Computed properties of Co3Pd2Ni3 (P3m1)

The starting structure is that of Ni (P6_3/mmc), with 3/8 of the Ni replaced by Co and 1/4 of the Ni replaced by Pd in one ordered arrangement.

Method
Our DFT code relaxed the cell in PBEsol, with our DFT code's soft PAW datasets, plane waves to 420 eV, Gaussian smearing of 0.1 eV. That geometry also served for r2SCAN (VASP) and mTASK (VASP). A copy was also relaxed with the machine-learned potential SevenNet-l3i5.

Computing times, on virtual CPUs of a shared AMD EPYC server
Method | k-points | One run
PBEsol (our DFT code) | 15×15×2 | 1.9 min on 1 CPU
r2SCAN (VASP) | 15×15×2 | not given
mTASK (VASP) | 15×15×2 | not given
HISS (our DFT code) | 14×14×2 | 6.5 min on 12 CPUs
HSE06 (our DFT code) | 14×14×2 | 2.3 min on 16 CPUs
SevenNet-l3i5 | n/a | under 1 s on 1 CPU
One run is the wall time to compute the 8-atom cell from scratch, at fixed geometry with those k-points, plus any analysis of its bands, orbitals and charges, which differs between methods.

mTASK is a more strongly nonlocal form of the meta-GGA TASK, made for the gaps of low-dimensional materials. The density of states is a broadened average over interpolated bands, and can be 20% or more from the value at the Fermi level itself. Bulk Co3Pd2Ni3 was computed with parallel spins. At its relaxed geometry under PBEsol, the lower of two antiparallel starts ends within 15 meV per magnetic atom, so the true order is left open.

Structure
The crystal is trigonal (P3m1). Its primitive cell in fractional coordinates:
a, b, c = 2.566, 2.566, 16.359 Å; α, β, γ = 90°, 90°, 120°
Co 0.6667 0.3333 0.0524
Co 0.6667 0.3333 0.3166
Co 0.6667 0.3333 0.8155
Ni 0 0 0.4323
Ni 0 0 0.6989
Ni 0 0 0.9344
Pd 0 0 0.1843
Pd 0.6667 0.3333 0.5656

Properties
Property | Method and value
Formation energy (eV/atom) | PBEsol gives 0.084, SevenNet-l3i5 gives 0.072
Bulk modulus (GPa) | PBEsol gives 221, SevenNet-l3i5 gives 249
Density of states within 0.4 eV of E_F (states/eV per atom) | PBEsol gives 1.17, r2SCAN gives 1.02, mTASK gives 0.91
Shear modulus (GPa) | PBEsol gives 87, SevenNet-l3i5 gives 72

The hybrid HISS in our DFT code disagrees on the density of states within 0.4 eV of E_F, giving 0.30 states/eV per atom.

Stability
At 0 K, PBEsol finds no imaginary vibration at the zone centre. In PBEsol it is unstable against its elements.